Relaxed structures: Ta3Nb5N8

One point defect at a time was put into Ta3Nb5N8: N vacancy (site 2 of 4); N vacancy (site 3 of 4). The perfect cell has 32 atoms. Its lattice was held, and the atoms relaxed.

A neutral N vacancy (site 2 of 4) in Ta3Nb5N8 (Pm), 32-atom cell, relaxed in PBEsol:
31
Lattice="-5.1117 5.5295 0.0004 -5.1117 -5.5295 0.0004 5.1113 0 5.9102" pbc="T T T"
N -5.139 -4.151 0.011
N -5.113 -1.382 0.027
Nb -1.72 -0.011 0.005
N -5.092 1.379 0.013
Nb -3.405 2.777 0.005
N -5.116 4.15 0.009
Ta -5.95 -2.761 1.476
N -7.665 -1.356 1.49
N -2.566 -1.413 1.487
Ta -4.27 -0.004 1.476
Ta 0.83 0.025 1.474
N -2.561 1.387 1.488
Ta -5.94 2.742 1.478
N -5.096 -1.389 2.928
N 0.014 -1.387 2.946
N -5.072 1.387 2.944
N -0.012 1.385 2.947
Ta -3.409 -2.798 2.97
Nb -6.806 0.039 2.972
Nb -1.709 -0.011 2.951
Ta -3.395 2.778 2.951
Nb -0.857 -2.765 4.425
N -2.563 -1.389 4.419
Nb -4.253 -0.002 4.443
Nb 0.858 -0.001 4.426
N -2.562 1.386 4.395
Nb -0.859 2.765 4.443
N -2.562 4.145 4.422
N 2.548 1.388 4.456
Nb 1.694 -2.8 5.898
Nb -1.706 0.032 5.891

A neutral N vacancy (site 3 of 4) in Ta3Nb5N8 (Pm), 32-atom cell, relaxed in PBEsol:
31
Lattice="-5.1117 5.5295 0.0004 -5.1117 -5.5295 0.0004 5.1113 0 5.9102" pbc="T T T"
Nb -3.419 -2.766 0.007
N -5.116 -1.385 0.025
Nb -1.706 -0.001 0.007
N -5.116 1.38 0.048
N -5.113 4.154 0.028
Ta -5.977 -2.8 1.463
N -2.563 -1.388 1.475
Ta -4.264 -0.012 1.483
Ta 0.868 0.039 1.464
N -7.642 1.386 1.478
N -2.587 1.386 1.476
Ta -5.959 2.777 1.485
N -2.561 4.143 1.493
N -5.104 -1.415 2.935
N 0.02 -1.355 2.934
N -5.097 1.387 2.935
Ta -3.382 -2.792 2.96
Nb -6.826 -0.005 2.959
Nb -1.727 0.027 2.959
Ta -3.389 2.77 2.959
N -2.536 -4.145 4.431
Nb -0.846 -2.754 4.426
N -2.564 -1.388 4.437
Nb -4.266 -0.011 4.427
Nb 0.865 0.034 4.447
N -2.582 1.387 4.432
Nb -0.862 2.735 4.449
N -2.562 4.142 4.421
N -0.005 -4.15 5.894
Nb -1.705 -0.002 5.898
Nb 1.691 2.765 5.898
